Computed properties of Ba2Sr3CdO6 (Pmm2)

This crystal was derived from Sr5CdO6 (Pmmm; itself made from SrO by substitution) by replacing 40% of the Sr by Ba in an ordered pattern.

How was it computed?
VASP relaxed the cell in PBEsol, with PBE PAW potentials (O, Sr_sv, Cd, Ba_sv_GW), a 520 eV cutoff, Gaussian smearing of 0.02 eV. A copy was also relaxed with the machine-learned potential SevenNet-l3i5.

Computing times, on virtual CPUs of a shared server
Method | k-points | One run
PBEsol (VASP) | 7×5×3 | 3.6 min on 2 CPUs
SevenNet-l3i5 | n/a | under 1 s on 1 CPU
One run is the wall time to compute the 12-atom cell from scratch, at fixed geometry with those k-points, plus any analysis of its bands, orbitals and charges, which differs between methods.

A machine-learned potential finds that this structure, once disturbed, distorts and gains at least 8 meV per atom.

Where are the atoms?
The crystal is orthorhombic (Pmm2). Its primitive cell in fractional coordinates:
a, b, c = 3.647, 5.231, 10.97 Å; α, β, γ = 90°, 90°, 90°
O 0 0 0.6568
O 0.5 0.5 0.8424
O 0 0 0.9904
O 0.5 0.5 0.168
O 0 0 0.3565
O 0.5 0.5 0.4884
Ba 0 0.5 0.6576
Ba 0.5 0 0.1729
Sr 0.5 0 0.83
Sr 0 0.5 0.9978
Sr 0 0.5 0.3405
Cd 0.5 0 0.4986

Ba has 6 O at 2.60 to 2.73 Å; Sr has 6 O at 2.44 to 2.63 Å; Cd has 6 O at 2.40 to 2.62 Å.

What is known of its stability?
At 0 K, SevenNet-l3i5 finds it unstable, with imaginary vibration at the zone centre (down to 138i cm⁻¹).

What does the calculation predict?
Method | Band gap (eV) | Formation energy (eV/atom) | Volume per atom (Å³) | Harmonic-mean electron mass (m_e)
PBEsol | 1.79 | −2.439 | 17.44 | 0.415
SevenNet-l3i5 | n/a | −2.329 | 18.43 | n/a

In PBEsol the gap is nearly direct; the valence edge is mainly O p; the conduction edge is mainly Cd s and O p.